Relaxed structures: GaTeCl

Sheets with different numbers of (010) layers were taken from layered GaTeCl, stacked as in the bulk. Each sheet stands free in vacuum, and its atoms and in-plane lattice relaxed.

GaTeCl (Pnnm), relaxed in PBE+D3(BJ) (VASP):
{"group": "Pnnm", "cell": {"a": 5.828, "b": 14.299, "c": 4.1}, "sites": [["Cl", "4g", 0.2382, 0.927, 0.5], ["Ga", "4g", 0.0075, 0.3122, 0], ["Te", "4g", 0.2307, 0.1512, 0]]}

A sheet of GaTeCl (Pnnm), 1 layer, relaxed in PBE+D3(BJ) (VASP):
6
Lattice="5.7771 0 0 0 4.1135 0 0 0 18.04" pbc="T T F"
Cl 4.355 2.057 6.399
Te 1.325 0 7.628
Ga 2.952 2.057 8.09
Ga 0.064 0 9.95
Te 4.213 2.057 10.412
Cl 1.467 0 11.641

A sheet of GaTeCl (Pnnm), 2 layers, relaxed in PBE+D3(BJ) (VASP):
12
Lattice="5.805 0 0 0 4.1062 0 0 0 25.1516" pbc="T T F"
Cl 4.378 2.053 6.378
Te 1.339 0 7.583
Ga 2.969 2.053 8.066
Ga 0.046 0 9.886
Te 4.238 2.053 10.388
Cl 1.522 0 11.53
Cl 4.283 0 13.621
Te 1.567 2.053 14.764
Ga 5.759 0 15.266
Ga 2.836 2.053 17.085
Te 4.466 0 17.568
Cl 1.427 2.053 18.774

A sheet of GaTeCl (Pnnm), 3 layers, relaxed in PBE+D3(BJ) (VASP):
18
Lattice="5.8121 0 0 0 4.1039 0 0 0 32.2631" pbc="T T F"
Cl 4.383 2.052 6.35
Te 1.342 0 7.556
Ga 2.973 2.052 8.038
Ga 0.045 0 9.857
Te 4.242 2.052 10.36
Cl 1.521 0 11.501
Cl 4.287 0 13.59
Te 1.565 2.052 14.721
Ga 5.763 0 15.235
Ga 2.857 2.052 17.029
Te 4.471 0 17.542
Cl 1.381 2.052 18.673
Cl 4.427 2.052 20.762
Te 1.336 0 21.903
Ga 2.951 2.052 22.406
Ga 0.067 0 24.225
Te 4.248 2.052 24.707
Cl 1.477 0 25.913
